Crystal record: VNi9Al2 (P4/mmm)

The starting structure is Materials Project mp-1228540.

VASP relaxed the atoms and the lattice in PBE, with PBE PAW potentials (Al, V_pv, Ni_pv), a 520 eV cutoff, Gaussian smearing of 0.1 eV and 8×8×3 k-points along the computed cell's own vectors. The spins are collinear and spin–orbit coupling is left out, so no moment has an orbital part. An atom's moment is the part within a sphere round it, so the atoms' moments needn't add up to the cell's.

Computing times, on virtual CPUs of a shared server
Method | k-points | Work | Runs | Total CPU time
PBE (VASP) | 8×8×3 | 1 cell of 12 atoms, relaxed | 6 | 5.9 h
A total includes any relaxation, mostly from another method's geometry, and further runs for band edges, spin states, other properties or references, whose cells and meshes can differ.

The PBE formation energy is against the pure elements, each relaxed by the same method, and has no fitted corrections. In a test on known compounds, such values lay typically 0.05 eV per atom from measured enthalpies, and over 0.18 in one case of ten. It doesn't show whether the crystal is stable against other compounds.

Net spin moment of the 12-atom cell: PBE gives 0.02 μB
Formation energy: PBE gives −0.396 eV/atom
Volume: PBE gives 11.18 Å³ per atom

In PBE the state given has no atom with a moment of 0.1 μB or more, and no gap or one of under 0.1 eV. Its spins started with sizes of 2.5 μB on V and 1.5 μB on Ni. The crystal was first relaxed from a start with parallel spins, and two other patterns of signs were then tried at that geometry. Both ended with much the same moments as the first. An order that wasn't tried may lie lower. The relaxation kept the symmetry of the atoms and their starting spins. Any distortions of under 0.02 Å were then averaged out.

The crystal is tetragonal (P4/mmm). Its 12-atom cell in JSON:
{"lattice_angstrom": [[3.5559, 0.0, 0.0], [0.0, 3.5559, 0.0], [0.0, 0.0, 10.6119]], "species": ["Al", "Al", "V", "Ni", "Ni", "Ni", "Ni", "Ni", "Ni", "Ni", "Ni", "Ni"], "fractional": [[0.0, 0.0, 0.3353], [0.0, 0.0, 0.6647], [0.0, 0.0, 0.0], [0.5, 0.5, 0.0], [0.5, 0.5, 0.3322], [0.5, 0.5, 0.6678], [0.5, 0.0, 0.1631], [0.5, 0.0, 0.5], [0.5, 0.0, 0.8369], [0.0, 0.5, 0.1631], [0.0, 0.5, 0.5], [0.0, 0.5, 0.8369]]}

Spin moments in μB, in the same order of atoms:
PBE: 0.00 0.00 0.00 0.00 0.00 0.00 0.00 0.01 0.00 0.00 0.01 0.00